Relaxed structures: Mo6Co7

A uniaxial stress strained Mo6Co7 along [0001]. Positive strain is tensile. The atoms and the rest of the lattice relaxed, so that the only stress is the imposed one.

Mo6Co7 (R-3m), +0.8% uniaxial strain along [0001], spin-polarized, relaxed in r2SCAN (VASP):
{"group": "R-3m", "cell": {"a": 4.746, "c": 25.76}, "sites": [["Co", "3a", 0, 0, 0], ["Co", "18h", 0.003, 0.5015, 0.409], ["Mo", "6c", 0, 0, 0.1662], ["Mo", "6c", 0, 0, 0.3481], ["Mo", "6c", 0, 0, 0.4529]]}

Mo6Co7 (R-3m), +0.8% uniaxial strain along [0001], spin-polarized, relaxed in PBEsol (VASP):
{"group": "R-3m", "cell": {"a": 4.679, "c": 25.329}, "sites": [["Co", "3a", 0, 0, 0], ["Co", "18h", 0.0006, 0.5003, 0.41], ["Mo", "6c", 0, 0, 0.1655], ["Mo", "6c", 0, 0, 0.3472], ["Mo", "6c", 0, 0, 0.4506]]}

Mo6Co7 (R-3m), +1.6% uniaxial strain along [0001], spin-polarized, relaxed in r2SCAN (VASP):
{"group": "R-3m", "cell": {"a": 4.735, "c": 25.964}, "sites": [["Co", "3a", 0, 0, 0], ["Co", "18h", 0.0033, 0.5016, 0.4089], ["Mo", "6c", 0, 0, 0.1656], ["Mo", "6c", 0, 0, 0.3484], ["Mo", "6c", 0, 0, 0.453]]}

Mo6Co7 (R-3m), +1.6% uniaxial strain along [0001], spin-polarized, relaxed in PBEsol (VASP):
{"group": "R-3m", "cell": {"a": 4.67, "c": 25.53}, "sites": [["Co", "3a", 0, 0, 0], ["Co", "18h", 0.0006, 0.5003, 0.41], ["Mo", "6c", 0, 0, 0.1653], ["Mo", "6c", 0, 0, 0.3474], ["Mo", "6c", 0, 0, 0.4506]]}

Mo6Co7 (R-3m), +2.4% uniaxial strain along [0001], spin-polarized, relaxed in r2SCAN (VASP):
{"group": "R-3m", "cell": {"a": 4.725, "c": 26.169}, "sites": [["Co", "3a", 0, 0, 0], ["Co", "18h", 0.0036, 0.5018, 0.4088], ["Mo", "6c", 0, 0, 0.1649], ["Mo", "6c", 0, 0, 0.3487], ["Mo", "6c", 0, 0, 0.4531]]}

Mo6Co7 (R-3m), +2.4% uniaxial strain along [0001], spin-polarized, relaxed in PBEsol (VASP):
{"group": "R-3m", "cell": {"a": 4.661, "c": 25.731}, "sites": [["Co", "3a", 0, 0, 0], ["Co", "18h", 0.0006, 0.5003, 0.4099], ["Mo", "6c", 0, 0, 0.1651], ["Mo", "6c", 0, 0, 0.3476], ["Mo", "6c", 0, 0, 0.4506]]}

Mo6Co7 (R-3m), +2.4% uniaxial strain along [0001], other dimensions held, spin-polarized, relaxed in r2SCAN (VASP):
{"group": "R-3m", "cell": {"a": 4.756, "c": 26.169}, "sites": [["Co", "3a", 0, 0, 0], ["Co", "18h", 0.0035, 0.5018, 0.4089], ["Mo", "6c", 0, 0, 0.1651], ["Mo", "6c", 0, 0, 0.3485], ["Mo", "6c", 0, 0, 0.4532]]}

Mo6Co7 (R-3m), +2.4% uniaxial strain along [0001], other dimensions held, spin-polarized, relaxed in PBEsol (VASP):
{"group": "R-3m", "cell": {"a": 4.688, "c": 25.731}, "sites": [["Co", "3a", 0, 0, 0], ["Co", "18h", 0.0005, 0.5003, 0.41], ["Mo", "6c", 0, 0, 0.1653], ["Mo", "6c", 0, 0, 0.3474], ["Mo", "6c", 0, 0, 0.4505]]}
